Crystal record: Ag2Pb (Fm-3m)

This crystal was derived from Mg2Pb (Fm-3m) by replacing Mg by Ag.

r2SCAN: meta-GGA DFT (VASP), gave the structure
PET-OMat-S: machine-learned potential, relaxed for itself
LDA: plane-wave DFT (Quantum ESPRESSO), relaxed for itself

Computing times, on virtual CPUs of a shared server
Method | k-points | One run
r2SCAN (VASP) | 9×9×9 | not given
r2SCAN (GPAW) | 9×9×9 | 3.7 min on 2 CPUs
LDA (Quantum ESPRESSO) | 9×9×9 | not given
r2SCAN+D3(BJ) (GPAW) | 9×9×9 | 4.1 min on 2 CPUs
PET-OMat-S | n/a | under 1 s on 1 CPU
One run is the wall time to compute the 3-atom cell from scratch, at fixed geometry with those k-points, plus any analysis of its bands, orbitals and charges, which differs between methods.

A machine-learned potential finds that this structure, once disturbed, distorts and gains at least 181 meV per atom. The density of states is a broadened average over interpolated bands, and can be 20% or more from the value at the Fermi level itself. The Fermi velocity is from interpolated bands, which at times puts it 10 to 20% too low.

The crystal is cubic (Fm-3m). Its primitive cell in POSCAR format:
Ag2Pb
1.0
0 3.3244 3.3244
3.3244 0 3.3244
3.3244 3.3244 0
Ag Pb
2 1
Direct
0.75 0.75 0.75
0.25 0.25 0.25
0 0 0

Property | r2SCAN | PET-OMat-S | LDA
Formation energy (eV/atom) | 0.287 | 0.261 | 0.329
Volume per atom (Å³) | 24.49 | 25.53 | 22.56
Density of states at E_F (states/eV per atom) | 0.39 | n/a | 0.38
Highest phonon at Γ (cm⁻¹) | n/a | 111 | n/a
Mean Fermi velocity (10⁵ m/s) | 10.5 | n/a | 10.9

It has no band gap in r2SCAN, and the states at the Fermi level are mainly Pb p, Ag d and Ag p.

At 0 K, r2SCAN in the program GPAW finds almost no stiffness against one strain. In r2SCAN it is unstable against its elements.